Relaxed structures: Mg2Au3Cu

Films of Mg2Au3Cu with (010) faces were cut to different thicknesses. Each has the bulk's composition, and bare surfaces. Indices refer to the conventional cell of the ordered crystal (Cmmm). On the cubic axes of the simpler crystal in which Mg and Cu aren't told apart, (010) is of the type {110}. The in-plane lattice was held at the bulk's, and all atoms relaxed.

Mg2Au3Cu (Cmmm), relaxed in PBEsol (VASP):
{"group": "Cmmm", "cell": {"a": 4.477, "b": 13.438, "c": 6.426}, "sites": [["Au", "4l", 0, 0.5, 0.2528], ["Au", "8n", 0, 0.173, 0.2672], ["Cu", "4j", 0, 0.34, 0.5], ["Mg", "2a", 0, 0, 0], ["Mg", "2d", 0, 0, 0.5], ["Mg", "4i", 0, 0.3345, 0]]}

The (010) surface of Mg2Au3Cu (Cmmm), 6.7 Å film, relaxed in r2SCAN (VASP):
12
Lattice="6.4502 0 0 0 4.5017 0 0 0 17.65" pbc="T T F"
Mg 0 0 6.447
Au 1.689 2.251 6.601
Au 4.761 2.251 6.601
Cu 3.225 0 6.756
Au 1.547 0 8.825
Au 4.903 0 8.825
Mg 0 2.251 8.825
Mg 3.225 2.251 8.825
Cu 3.225 0 10.894
Au 1.689 2.251 11.049
Au 4.761 2.251 11.049
Mg 0 0 11.203

The (010) surface of Mg2Au3Cu (Cmmm), 6.7 Å film, relaxed in PBEsol (VASP):
12
Lattice="6.4265 0 0 0 4.4765 0 0 0 17.65" pbc="T T F"
Mg 0 0 6.438
Au 1.697 2.238 6.614
Au 4.73 2.238 6.614
Cu 3.213 0 6.766
Au 1.54 0 8.825
Au 4.886 0 8.825
Mg 0 2.238 8.825
Mg 3.213 2.238 8.825
Cu 3.213 0 10.884
Au 1.697 2.238 11.036
Au 4.73 2.238 11.036
Mg 0 0 11.212

The (010) surface of Mg2Au3Cu (Cmmm), 13.4 Å film, relaxed in r2SCAN (VASP):
24
Lattice="6.4502 0 0 0 4.5017 0 0 0 24.3696" pbc="T T F"
Mg 0 0 6.438
Au 1.694 2.251 6.579
Au 4.756 2.251 6.579
Cu 3.225 0 6.729
Au 1.579 0 8.815
Au 4.871 0 8.815
Mg 0 2.251 8.814
Mg 3.225 2.251 8.824
Cu 3.225 0 10.956
Mg 0 0 11.063
Au 1.717 2.251 11.134
Au 4.733 2.251 11.134
Au 1.717 0 13.236
Au 4.733 0 13.236
Mg 0 2.251 13.307
Cu 3.225 2.251 13.414
Mg 3.225 0 15.546
Mg 0 0 15.555
Au 1.579 2.251 15.554
Au 4.871 2.251 15.554
Cu 3.225 2.251 17.641
Au 1.694 0 17.791
Au 4.756 0 17.791
Mg 0 2.251 17.932

The (010) surface of Mg2Au3Cu (Cmmm), 13.4 Å film, relaxed in PBEsol (VASP):
24
Lattice="6.4265 0 0 0 4.4765 0 0 0 24.3696" pbc="T T F"
Mg 0 0 6.419
Au 1.711 2.238 6.622
Au 4.715 2.238 6.622
Cu 3.213 0 6.722
Au 1.569 0 8.79
Au 4.857 0 8.79
Mg 0 2.238 8.846
Mg 3.213 2.238 8.877
Cu 3.213 0 10.911
Mg 0 0 11.047
Au 1.727 2.238 11.178
Au 4.7 2.238 11.178
Au 1.727 0 13.192
Au 4.7 0 13.192
Mg 0 2.238 13.323
Cu 3.213 2.238 13.459
Mg 0 0 15.523
Mg 3.213 0 15.493
Au 1.569 2.238 15.58
Au 4.857 2.238 15.58
Cu 3.213 2.238 17.648
Au 1.711 0 17.747
Au 4.715 0 17.747
Mg 0 2.238 17.951

The (010) surface of Mg2Au3Cu (Cmmm), 20.2 Å film, relaxed in r2SCAN (VASP):
36
Lattice="6.4502 0 0 0 4.5017 0 0 0 31.0893" pbc="T T F"
Mg 0 0 6.418
Au 1.684 2.251 6.585
Au 4.766 2.251 6.585
Cu 3.225 0 6.715
Au 1.574 0 8.795
Au 4.876 0 8.795
Mg 0 2.251 8.812
Mg 3.225 2.251 8.818
Cu 3.225 0 10.921
Mg 0 0 11.049
Au 1.707 2.251 11.113
Au 4.743 2.251 11.113
Au 1.723 0 13.21
Au 4.727 0 13.21
Mg 0 2.251 13.312
Cu 3.225 2.251 13.373
Mg 0 0 15.545
Mg 3.225 0 15.545
Au 1.624 2.251 15.545
Au 4.826 2.251 15.545
Cu 3.225 2.251 17.717
Mg 0 2.251 17.777
Au 1.723 0 17.879
Au 4.727 0 17.879
Mg 0 0 20.04
Au 1.707 2.251 19.977
Au 4.743 2.251 19.977
Cu 3.225 0 20.168
Au 1.574 0 22.294
Au 4.876 0 22.294
Mg 0 2.251 22.277
Mg 3.225 2.251 22.271
Cu 3.225 0 24.374
Au 1.684 2.251 24.504
Au 4.766 2.251 24.504
Mg 0 0 24.671

The (010) surface of Mg2Au3Cu (Cmmm), 20.2 Å film, relaxed in PBEsol (VASP):
36
Lattice="6.4265 0 0 0 4.4765 0 0 0 31.0893" pbc="T T F"
Mg 0 0 6.429
Au 1.703 2.238 6.628
Au 4.724 2.238 6.628
Cu 3.213 0 6.732
Au 1.571 0 8.803
Au 4.856 0 8.803
Mg 0 2.238 8.844
Mg 3.213 2.238 8.866
Cu 3.213 0 10.923
Mg 0 0 11.059
Au 1.712 2.238 11.15
Au 4.714 2.238 11.15
Au 1.73 0 13.206
Au 4.696 0 13.206
Mg 0 2.238 13.324
Cu 3.213 2.238 13.397
Mg 0 0 15.545
Mg 3.213 0 15.545
Au 1.621 2.238 15.545
Au 4.806 2.238 15.545
Cu 3.213 2.238 17.693
Mg 0 2.238 17.766
Au 1.73 0 17.883
Au 4.696 0 17.883
Au 1.712 2.238 19.939
Au 4.714 2.238 19.939
Mg 0 0 20.03
Cu 3.213 0 20.166
Mg 0 2.238 22.245
Mg 3.213 2.238 22.223
Au 1.571 0 22.286
Au 4.856 0 22.286
Cu 3.213 0 24.357
Au 1.703 2.238 24.461
Au 4.724 2.238 24.461
Mg 0 0 24.661
